Relaxed structures: YPd5Ge2

In YPd5Ge2, every Y atom was replaced by Sc, Dy, Er or Lu. Each began in the structure of YPd5Ge2, and the atoms and the lattice relaxed within its symmetry.

ScPd5Ge2 (Immm), held on the lattice of YPd5Ge2, relaxed in PBEsol (VASP):
{"group": "Immm", "cell": {"a": 3.8, "b": 7.167, "c": 9.776}, "sites": [["Ge", "4j", 0, 0.5, 0.2524], ["Pd", "2d", 0, 0.5, 0], ["Pd", "8l", 0, 0.1989, 0.3573], ["Sc", "2a", 0, 0, 0]]}
